Computed properties of SnNi2Se3 (P-3m1)

The starting structure is a calculated one from the Alexandria database (agm002226232).

Method
r2SCAN: meta-GGA DFT (VASP), gave the structure
PBEsol: plane-wave DFT (VASP), relaxed for itself
MACE-MPA-0: machine-learned potential, relaxed for itself

Computing times, on virtual CPUs of a shared AMD EPYC server
Method | k-points | One run
r2SCAN (VASP) | 6×6×7 | not given
PBEsol (VASP) | 6×6×7 | not given
r2SCAN-L (VASP) | 6×6×7 | not given
MACE-MPA-0 | n/a | under 1 s on 1 CPU
PBEsol+DMFT (w2dynamics) | 6×6×6 | 18 min on 8 CPUs
One run is the wall time to compute the 12-atom cell from scratch, at fixed geometry with those k-points, plus any analysis of its bands, orbitals and charges, which differs between methods. DMFT's k-points and times are for primitive cells, which can have fewer atoms, and one run covers its bands and all the iterations of its loop.

The properties listed below are for a state with no moment on Ni. The density of states is a broadened average over interpolated bands, and can be 20% or more from the value at the Fermi level itself.

Structure
The crystal is trigonal (P-3m1). Its primitive cell in POSCAR format:
SnNi2Se3
1.0
7.14 0 0
-3.57 6.1834 0
0 0 5.1848
Ni Se Sn
4 6 2
Direct
0 0 0
0.5 0.5 0
0.5 0 0
0 0.5 0
0.345 0.1725 0.7681
0.655 0.8275 0.2319
0.8275 0.1725 0.7681
0.1725 0.8275 0.2319
0.8275 0.655 0.7681
0.1725 0.345 0.2319
0.6667 0.3333 0.339
0.3333 0.6667 0.661

Properties
Property | r2SCAN | PBEsol | MACE-MPA-0
Formation energy (eV/atom) | −0.333 | −0.353 | −0.324
Volume per atom (Å³) | 19.08 | 18.32 | 19.44
Bulk modulus (GPa) | n/a | n/a | 53
Density of states within 0.4 eV of E_F (states/eV per atom) | 0.53 | 0.53 | n/a

It has no band gap in r2SCAN, and the states at the Fermi level are mainly Ni d and Se p. The hybrid HSE06 in the program VASP has no result, as it failed a test of convergence. Dynamical mean-field theory (PBEsol+DMFT in w2dynamics; U = 8.5 eV and J = 0.93 eV on Ni d; a static U of 3 eV on Se p) describes the paramagnet at 600 K. Such results depend on U and J, and some true Mott insulators stay metals. The paramagnet is a Fermi liquid. It has a mass enhancement of 1.4 and no large unscreened d moment.

Stability
At 0 K, MACE-MPA-0 finds no imaginary vibration in a supercell of 24 atoms.